Relaxed structures: Sc5Ga2Si

One point defect at a time was put into Sc5Ga2Si: Ga-on-Sc antisite (14-fold site); Sc-on-Ga antisite; Ga interstitial. The perfect cell has 32 atoms. Its lattice was held, and the atoms relaxed.

A neutral Ga-on-Sc antisite (14-fold site) in Sc5Ga2Si (Fmmm), 32-atom cell, relaxed in r2SCAN:
{"group": "C2/m", "cell": {"a": 10.165, "b": 12.554, "c": 10.165, "beta": 90.0}, "sites": [["Ga", "2a", 0, 0, 0], ["Ga", "4i", 0.1211, 0.5, 0.752], ["Ga", "4i", 0.1217, 0, 0.2522], ["Ga", "4i", 0.2472, 0, 0.6211], ["Ga", "4i", 0.2483, 0.5, 0.1219], ["Sc", "2b", 0, 0.5, 0], ["Sc", "2c", 0, 0, 0.5], ["Sc", "2d", 0, 0.5, 0.5], ["Sc", "8j", 0.0815, 0.1481, 0.7566], ["Sc", "8j", 0.0874, 0.35, 0.249], ["Sc", "8j", 0.2435, 0.148, 0.0817], ["Sc", "8j", 0.2491, 0.1502, 0.4127], ["Si", "4g", 0, 0.2567, 0], ["Si", "4h", 0, 0.2497, 0.5]]}

A neutral Ga-on-Sc antisite (14-fold site) in Sc5Ga2Si (Fmmm), 32-atom cell, relaxed in PBEsol (doubtful: it relaxed to a cell whose proportions differ from the given one's by over 8%):
{"group": "C2/m", "cell": {"a": 10.097, "b": 12.345, "c": 10.097, "beta": 90.0}, "sites": [["Ga", "2a", 0, 0, 0], ["Ga", "4i", 0.1203, 0.5, 0.7521], ["Ga", "4i", 0.1215, 0, 0.2521], ["Ga", "4i", 0.2476, 0, 0.6207], ["Ga", "4i", 0.2479, 0.5, 0.1213], ["Sc", "2b", 0, 0.5, 0], ["Sc", "2c", 0, 0, 0.5], ["Sc", "2d", 0, 0.5, 0.5], ["Sc", "8j", 0.0823, 0.1488, 0.7562], ["Sc", "8j", 0.0871, 0.3484, 0.2497], ["Sc", "8j", 0.2442, 0.1492, 0.0825], ["Sc", "8j", 0.2499, 0.1511, 0.413], ["Si", "4g", 0, 0.2548, 0], ["Si", "4h", 0, 0.2493, 0.5]]}

A neutral Sc-on-Ga antisite in Sc5Ga2Si (Fmmm), 32-atom cell, relaxed in r2SCAN:
{"group": "Amm2", "cell": {"a": 10.165, "b": 12.554, "c": 10.165}, "sites": [["Ga", "2a", 0, 0, 0.1216], ["Ga", "2a", 0, 0, 0.3774], ["Ga", "2b", 0.5, 0, 0.8876], ["Ga", "4c", 0.1289, 0, 0.7472], ["Ga", "4c", 0.3739, 0, 0.2553], ["Sc", "2b", 0.5, 0, 0.6212], ["Sc", "4c", 0.2474, 0, 0.5005], ["Sc", "4c", 0.2506, 0, 0.9997], ["Sc", "4d", 0, 0.146, 0.9122], ["Sc", "4d", 0, 0.1506, 0.5801], ["Sc", "4e", 0.5, 0.1538, 0.0933], ["Sc", "4e", 0.5, 0.1624, 0.4028], ["Sc", "8f", 0.1658, 0.1488, 0.2503], ["Sc", "8f", 0.3272, 0.1518, 0.7529], ["Si", "8f", 0.2479, 0.2477, 0.9994]]}

A neutral Sc-on-Ga antisite in Sc5Ga2Si (Fmmm), 32-atom cell, relaxed in PBEsol (doubtful: it relaxed to a cell whose proportions differ from the given one's by over 8%):
{"group": "Amm2", "cell": {"a": 10.097, "b": 12.345, "c": 10.097}, "sites": [["Ga", "2a", 0, 0, 0.1213], ["Ga", "2a", 0, 0, 0.3776], ["Ga", "2b", 0.5, 0, 0.8858], ["Ga", "4c", 0.129, 0, 0.7484], ["Ga", "4c", 0.3732, 0, 0.2555], ["Sc", "2b", 0.5, 0, 0.6163], ["Sc", "4c", 0.2462, 0, 0.5], ["Sc", "4c", 0.251, 0, 0.0011], ["Sc", "4d", 0, 0.1477, 0.9131], ["Sc", "4d", 0, 0.151, 0.581], ["Sc", "4e", 0.5, 0.1543, 0.0926], ["Sc", "4e", 0.5, 0.1642, 0.4012], ["Sc", "8f", 0.1659, 0.1504, 0.2501], ["Sc", "8f", 0.3288, 0.1514, 0.7536], ["Si", "8f", 0.2487, 0.2487, 0.9996]]}

A neutral Ga interstitial in Sc5Ga2Si (Fmmm), 32-atom cell, relaxed in r2SCAN:
33
Lattice="3.5938 3.5938 -6.2768 3.5938 3.5938 6.2768 7.1876 -7.1876 0" pbc="T T T"
Sc 10.836 -3.525 -5.897
Sc 8.792 -0.716 -4.823
Sc 5.08 1.094 -4.414
Ga 10.904 -1.457 -3.704
Si 3.823 3.363 -2.985
Si 7.161 0.038 -2.885
Sc 8.58 -2.392 -2.066
Sc 9.64 0.893 -2.035
Sc 4.818 -1.102 -1.914
Sc 2.418 1.159 -1.844
Sc 6.134 2.376 -1.783
Sc 12.392 -1.256 -1.606
Ga 6.355 -2.625 -0.272
Ga 11.7 0.865 -0.101
Ga 8.115 -4.535 -0.004
Ga 9.941 -1.02 -0.013
Ga 2.735 -0.914 -0.007
Sc 7.3 -0.052 0.024
Ga 4.606 0.89 0.023
Ga 8.242 2.606 0.004
Sc 3.693 3.549 -0.023
Ga 6.436 4.445 0.189
Sc 8.408 -2.53 1.869
Sc 4.846 -1.199 1.853
Sc 11.994 -1.225 1.879
Sc 2.61 1.161 1.943
Sc 9.655 1.152 1.879
Sc 6.123 2.31 1.898
Si 7.273 -0.1 2.927
Si 3.723 3.578 3.112
Sc 9.752 -1.31 4.334
Sc 4.772 1.289 4.442
Sc 7.152 -0.029 5.61

A neutral Ga interstitial in Sc5Ga2Si (Fmmm), 32-atom cell, relaxed in PBEsol (doubtful: it relaxed to a cell whose proportions differ from the given one's by over 8%):
33
Lattice="3.5697 3.5697 -6.1723 3.5697 3.5697 6.1723 7.1394 -7.1394 0" pbc="T T T"
Sc 10.759 -3.497 -5.82
Sc 8.714 -0.687 -4.753
Sc 5.057 1.098 -4.322
Ga 10.826 -1.429 -3.66
Si 3.805 3.352 -2.932
Si 7.112 0.033 -2.813
Sc 8.539 -2.365 -2.048
Sc 9.578 0.893 -2.011
Sc 4.769 -1.096 -1.904
Sc 2.418 1.147 -1.843
Sc 6.106 2.37 -1.749
Sc 12.314 -1.267 -1.574
Ga 6.316 -2.598 -0.3
Ga 11.62 0.86 -0.097
Ga 8.073 -4.503 -0.034
Ga 9.875 -1.017 -0.008
Ga 2.715 -0.909 -0.013
Sc 7.255 -0.055 0.033
Ga 4.582 0.885 0.016
Ga 8.195 2.575 0.03
Sc 3.673 3.521 -0.011
Ga 6.395 4.414 0.228
Sc 8.355 -2.515 1.833
Sc 4.81 -1.185 1.835
Sc 11.911 -1.205 1.866
Sc 2.585 1.146 1.916
Sc 9.605 1.135 1.878
Sc 6.07 2.274 1.887
Si 7.225 -0.11 2.861
Si 3.685 3.546 3.071
Sc 9.664 -1.311 4.248
Sc 4.723 1.269 4.367
Sc 7.093 -0.021 5.505
